HfWGe2Si2 (P4mm)

This crystal was modelled from NbWGe2Si2 (P4mm; itself made from WSi2 by substitution) by replacing Nb by Hf.

How was it computed?
Our DFT code relaxed the cell in r2SCAN, with our DFT code's soft PAW datasets, plane waves to 500 eV, Gaussian smearing of 0.1 eV. A copy was also relaxed with PBEsol (our DFT code).

Computing times, on virtual CPUs of a shared AMD EPYC server
Method | k-points | One run
r2SCAN (our DFT code) | 11×11×5 | 70 s on 1 CPU
PBEsol (our DFT code) | 11×11×5 | 40 s on 1 CPU
revTPSS (VASP) | 11×11×5 | not given
MS-PBEl (VASP) | 11×11×5 | not given
HSE06 (our DFT code) | 9×9×4 | 68 s on 4 CPUs
HSE03+SOC (our DFT code) | 9×9×4 | 5.8 min on 12 CPUs
One run is the wall time to compute the 6-atom cell from scratch, at fixed geometry with those k-points, plus any analysis of its bands, orbitals and charges, which differs between methods.

The plasma energy is the unscreened one, from the bands' slopes on the Fermi surface, which was sampled on a fine grid of its own, and not on the k-mesh. It is not the plasmon's energy, which is shifted by transitions between bands. Among metals that have been measured, Drude fits to optical data mostly come within 10% of such values for simple and noble metals. They are up to about 40% lower for transition metals and their compounds, and lower still for strongly correlated ones. The mean over directions is a root mean square, and can be far from the value in any one direction: here the values in the basal plane and along c differ by a factor of up to 1.6. Spin-orbit coupling can matter with Hf and W: in tests on metals with 5d elements, it lowered the plasma energy by 5% typically and 17% at most. The resistivity is only the part that phonons cause in a perfect, ordered crystal, by the Boltzmann equation with harmonic phonons and no thermal expansion. In tests, half of 74 compounds measured 1.1 to 2 times r2SCAN's value, or 1.2 to 2.1 times PBEsol's, in part from their defects. A quarter measured more, carbides often several times as much, and a few about a third less than was computed. Spin-orbit coupling is left out, and can matter with Hf or W: in tests with Ta, W, Re, Ir and Pt, leaving it out put the resistivity 4 to 36% low. The mean over directions is the inverse of the mean conductivity, and is near a polycrystal's value.

What does the calculation predict?
Formation energy (eV/atom): r2SCAN gives −0.176, PBEsol gives −0.326
Volume per atom (Å³): r2SCAN gives 15.45, PBEsol gives 15.26
Resistivity from phonons at 300 K (mean over directions), in μΩ cm: r2SCAN gives 20.1, PBEsol gives 21.3
Drude plasma energy (mean over directions), in eV: r2SCAN gives 4.96, PBEsol gives 4.78

It has no band gap in r2SCAN. It has none in HSE06 or HSE03+SOC either.

What is known of its stability?
At 0 K, r2SCAN finds no imaginary vibration in a supercell of 192 atoms.

Where are the atoms?
Tetragonal, P4mm (No. 99), with a = 3.289 Å, c = 8.566 Å
Si 1a (0, 0, 0.339), 1b (1/2, 1/2, 0.193)
Ge 1a (0, 0, 0.649), 1b (1/2, 1/2, 0.819)
Hf 1a (0, 0, 0.008)
W 1b (1/2, 1/2, 0.492)